Relaxed structures: Ba2SnTiO6

In Ba2SnTiO6, a fraction x of the Sn atoms was replaced by Zr. Every composition used one cell of 20 atoms with 2 of these sites, and the atoms and the lattice relaxed.

Ba2ZrTiO6 (Amm2), relaxed in PBEsol (GPAW):
{"group": "Amm2", "cell": {"a": 8.082, "b": 5.834, "c": 5.866}, "sites": [["Ba", "4c", 0.2578, 0, 0.0051], ["O", "4c", 0.2605, 0, 0.4845], ["O", "4d", 0, 0.2498, 0.7443], ["O", "4e", 0.5, 0.2404, 0.7338], ["Ti", "2b", 0.5, 0, 0.5273], ["Zr", "2a", 0, 0, 0.4972]]}
